Computed properties of In2Ga2NSb3 (P4mm)

In2Ga2NSb3 was built from In2Ga2AsSb3 (P4mm; itself made from InSb by substitution) by replacing As by N.

How was it computed?
We optimised the atoms and lattice with plane-wave PBEsol in VASP, keeping the symmetry. We then ran the hybrid HSE06 (VASP) on the result.

Computing times, on virtual CPUs of a shared AMD EPYC server
Method | k-points | One run
PBEsol (VASP) | 10×10×4 | 3.6 min on 2 CPUs
HSE06 (VASP) | 8×8×4 | 43 min on 16 CPUs
One run is the wall time to compute the 8-atom cell from scratch, at fixed geometry with those k-points, plus any analysis of its bands, orbitals and charges, which differs between methods. HSE06 (VASP) takes its exact exchange from every second k-point along each axis.

An atom moved by 1.0 Å as the cell relaxed, so its bonds may not be those that it was built with. A machine-learned potential finds that this structure, once disturbed, distorts and gains at least 241 meV per atom. Optical values are for the mean permittivity over polarisations, from direct transitions, broadened by 0.1 eV or more, and lack excitons, local fields and phonons. They have a k-mesh of their own (18×18×8), which can leave them a few per cent off. Free electrons have Gaussian fillings of 0.2 eV here, and an assumed damping of 0.1 eV. In tests on known metals, the reflectance of orange or red light was typically 5 points off, but up to 30 in coloured ones such as copper and gold. In tests on known crystals, the index and extinction at 193 nm were typically 0.1 off, and at times 0.6. HSE06 tends to make a metal's bands too wide and its moments too large, so a GGA is often nearer to measurement. The density of states is a broadened average over interpolated bands, and can be 20% or more from the value at the Fermi level itself.

Where are the atoms?
The crystal is tetragonal (P4mm). Its primitive cell in extended XYZ format, in Å:
8
Lattice="3.8759 0 0 0 3.8759 0 0 0 12.3884" pbc="T T T"
Ga 0 0 1.107
Ga 1.938 1.938 2.922
N 0 0 2.965
In 0 0 5.048
In 1.938 1.938 8.901
Sb 1.938 1.938 5.982
Sb 0 0 10.172
Sb 1.938 1.938 0.069

What does the calculation predict?
Formation energy (eV/atom): PBEsol gives 0.262
Volume per atom (Å³): PBEsol gives 23.26
Reflectance at 589 nm (%): PBEsol gives 68.3
Refractive index at 589 nm: PBEsol gives 2.35
Extinction coefficient at 193 nm: PBEsol gives 2.14
Density of states at E_F (states/eV per atom): PBEsol gives 0.50, HSE06 gives 0.36

It has no band gap in PBEsol. It has none in HSE06 either.

What is known of its stability?
In PBEsol it is unstable against its elements.